Fe8Co5Ni3 (P2/m)

The starting structure is that of CoFe (Pm-3m), with 3/8 of the Co replaced by Ni in one ordered arrangement.

VASP relaxed the cell in PBE, with PBE PAW potentials (Fe, Co, Ni), a 450 eV cutoff, Gaussian smearing of 0.1 eV. A copy was also relaxed with the machine-learned potential MACE-MPA-0.

Computing times, on virtual CPUs of a shared server
Method | k-points | One run
PBE (VASP) | 5×10×3 | 3.3 min on 12 CPUs
MACE-MPA-0 | n/a | under 1 s on 1 CPU
One run is the wall time to compute the 16-atom cell from scratch, at fixed geometry with those k-points, plus any analysis of its bands, orbitals and charges, which differs between methods.

The density of states is a broadened average over interpolated bands, and can be 20% or more from the value at the Fermi level itself. The spins were started parallel, and another order may lie lower.

The crystal is monoclinic (P2/m). Its primitive cell in POSCAR format:
Fe8Co5Ni3
1.0
6.1281 0 0.0001
0 3.069 0
-1.2562 0 9.7684
Fe Co Ni
8 5 3
Direct
0.5608 0 0.8121
0.8103 0 0.0641
0.0631 0 0.312
0.6856 0 0.4376
0.3144 0 0.5624
0.9369 0 0.688
0.1897 0 0.9359
0.4392 0 0.1879
0.5 0.5 0
0.7545 0.5 0.252
0.6295 0.5 0.6263
0.2455 0.5 0.748
0.3705 0.5 0.3737
0 0.5 0.5
0.8765 0.5 0.8783
0.1235 0.5 0.1217

Property | Method and value
Formation energy (eV/atom) | PBE gives −0.007, MACE-MPA-0 gives −0.007
Spin moment per atom (μB) | PBE gives 2.04
Volume per atom (Å³) | PBE gives 11.48, MACE-MPA-0 gives 11.69
Bulk modulus (GPa) | MACE-MPA-0 gives 190
Density of states within 0.4 eV of E_F (states/eV per atom) | PBE gives 0.97

It has no band gap in PBE, and the states at the Fermi level are mainly Fe d and Ni d.

At 0 K, MACE-MPA-0 finds no imaginary vibration in a supercell of 32 atoms.